Relaxed structures: TiMo3S2Se6

Biaxial strain was applied to TiMo3S2Se6 in the (0001) plane. Positive strain is tensile. The atoms and the rest of the lattice relaxed, so that the only stress is the imposed one.

TiMo3S2Se6 (P3m1), -1.5% biaxial strain in the (0001) plane, relaxed in r2SCAN+D3(BJ):
{"group": "P3m1", "cell": {"a": 3.256, "c": 25.67}, "sites": [["Mo", "1b", "1/3", "2/3", 0.1232], ["Mo", "1c", "2/3", "1/3", 0.3787], ["Mo", "1c", "2/3", "1/3", 0.8787], ["S", "1b", "1/3", "2/3", 0.4376], ["S", "1b", "1/3", "2/3", 0.9376], ["Se", "1b", "1/3", "2/3", 0.3132], ["Se", "1b", "1/3", "2/3", 0.8131], ["Se", "1c", "2/3", "1/3", 0.0581], ["Se", "1c", "2/3", "1/3", 0.1883], ["Se", "1c", "2/3", "1/3", 0.5593], ["Se", "1c", "2/3", "1/3", 0.6884], ["Ti", "1b", "1/3", "2/3", 0.6237]]}

TiMo3S2Se6 (P3m1), -1.5% biaxial strain in the (0001) plane, relaxed in rVV10:
{"group": "P3m1", "cell": {"a": 3.307, "c": 25.907}, "sites": [["Mo", "1b", "1/3", "2/3", 0.1231], ["Mo", "1c", "2/3", "1/3", 0.3789], ["Mo", "1c", "2/3", "1/3", 0.879], ["S", "1b", "1/3", "2/3", 0.438], ["S", "1b", "1/3", "2/3", 0.9381], ["Se", "1b", "1/3", "2/3", 0.3126], ["Se", "1b", "1/3", "2/3", 0.8127], ["Se", "1c", "2/3", "1/3", 0.0573], ["Se", "1c", "2/3", "1/3", 0.1888], ["Se", "1c", "2/3", "1/3", 0.5588], ["Se", "1c", "2/3", "1/3", 0.689], ["Ti", "1b", "1/3", "2/3", 0.6237]]}

TiMo3S2Se6 (P3m1), -3% biaxial strain in the (0001) plane, relaxed in r2SCAN+D3(BJ):
{"group": "P3m1", "cell": {"a": 3.206, "c": 25.843}, "sites": [["Mo", "1b", "1/3", "2/3", 0.1233], ["Mo", "1c", "2/3", "1/3", 0.3788], ["Mo", "1c", "2/3", "1/3", 0.8786], ["S", "1b", "1/3", "2/3", 0.438], ["S", "1b", "1/3", "2/3", 0.9377], ["Se", "1b", "1/3", "2/3", 0.313], ["Se", "1b", "1/3", "2/3", 0.8128], ["Se", "1c", "2/3", "1/3", 0.0579], ["Se", "1c", "2/3", "1/3", 0.1887], ["Se", "1c", "2/3", "1/3", 0.559], ["Se", "1c", "2/3", "1/3", 0.6885], ["Ti", "1b", "1/3", "2/3", 0.6236]]}

TiMo3S2Se6 (P3m1), -3% biaxial strain in the (0001) plane, relaxed in rVV10:
{"group": "P3m1", "cell": {"a": 3.256, "c": 26.128}, "sites": [["Mo", "1b", "1/3", "2/3", 0.1232], ["Mo", "1c", "2/3", "1/3", 0.3788], ["Mo", "1c", "2/3", "1/3", 0.8791], ["S", "1b", "1/3", "2/3", 0.4381], ["S", "1b", "1/3", "2/3", 0.9383], ["Se", "1b", "1/3", "2/3", 0.3124], ["Se", "1b", "1/3", "2/3", 0.8126], ["Se", "1c", "2/3", "1/3", 0.0573], ["Se", "1c", "2/3", "1/3", 0.1891], ["Se", "1c", "2/3", "1/3", 0.5583], ["Se", "1c", "2/3", "1/3", 0.6892], ["Ti", "1b", "1/3", "2/3", 0.6236]]}

TiMo3S2Se6 (P3m1), -4.5% biaxial strain in the (0001) plane, relaxed in r2SCAN+D3(BJ):
{"group": "P3m1", "cell": {"a": 3.156, "c": 26.034}, "sites": [["Mo", "1b", "1/3", "2/3", 0.1235], ["Mo", "1c", "2/3", "1/3", 0.3789], ["Mo", "1c", "2/3", "1/3", 0.8785], ["S", "1b", "1/3", "2/3", 0.4383], ["S", "1b", "1/3", "2/3", 0.9378], ["Se", "1b", "1/3", "2/3", 0.3129], ["Se", "1b", "1/3", "2/3", 0.8125], ["Se", "1c", "2/3", "1/3", 0.0578], ["Se", "1c", "2/3", "1/3", 0.1891], ["Se", "1c", "2/3", "1/3", 0.5584], ["Se", "1c", "2/3", "1/3", 0.6888], ["Ti", "1b", "1/3", "2/3", 0.6235]]}

TiMo3S2Se6 (P3m1), -4.5% biaxial strain in the (0001) plane, relaxed in rVV10:
{"group": "P3m1", "cell": {"a": 3.206, "c": 26.37}, "sites": [["Mo", "1b", "1/3", "2/3", 0.1234], ["Mo", "1c", "2/3", "1/3", 0.3788], ["Mo", "1c", "2/3", "1/3", 0.879], ["S", "1b", "1/3", "2/3", 0.4381], ["S", "1b", "1/3", "2/3", 0.9384], ["Se", "1b", "1/3", "2/3", 0.3123], ["Se", "1b", "1/3", "2/3", 0.8126], ["Se", "1c", "2/3", "1/3", 0.0573], ["Se", "1c", "2/3", "1/3", 0.1894], ["Se", "1c", "2/3", "1/3", 0.5577], ["Se", "1c", "2/3", "1/3", 0.6895], ["Ti", "1b", "1/3", "2/3", 0.6234]]}

TiMo3S2Se6 (P3m1), -4.5% biaxial strain in the (0001) plane, other dimensions held, relaxed in r2SCAN+D3(BJ):
{"group": "P3m1", "cell": {"a": 3.156, "c": 25.515}, "sites": [["Mo", "1b", "1/3", "2/3", 0.1234], ["Mo", "1c", "2/3", "1/3", 0.3788], ["Mo", "1c", "2/3", "1/3", 0.8787], ["S", "1b", "1/3", "2/3", 0.4392], ["S", "1b", "1/3", "2/3", 0.9391], ["Se", "1b", "1/3", "2/3", 0.3116], ["Se", "1b", "1/3", "2/3", 0.8114], ["Se", "1c", "2/3", "1/3", 0.0566], ["Se", "1c", "2/3", "1/3", 0.1902], ["Se", "1c", "2/3", "1/3", 0.5574], ["Se", "1c", "2/3", "1/3", 0.6901], ["Ti", "1b", "1/3", "2/3", 0.6236]]}

TiMo3S2Se6 (P3m1), -4.5% biaxial strain in the (0001) plane, other dimensions held, relaxed in rVV10:
{"group": "P3m1", "cell": {"a": 3.206, "c": 25.704}, "sites": [["Mo", "1b", "1/3", "2/3", 0.1233], ["Mo", "1c", "2/3", "1/3", 0.3788], ["Mo", "1c", "2/3", "1/3", 0.8792], ["S", "1b", "1/3", "2/3", 0.4395], ["S", "1b", "1/3", "2/3", 0.9399], ["Se", "1b", "1/3", "2/3", 0.3108], ["Se", "1b", "1/3", "2/3", 0.8112], ["Se", "1c", "2/3", "1/3", 0.0558], ["Se", "1c", "2/3", "1/3", 0.1908], ["Se", "1c", "2/3", "1/3", 0.5564], ["Se", "1c", "2/3", "1/3", 0.6909], ["Ti", "1b", "1/3", "2/3", 0.6235]]}
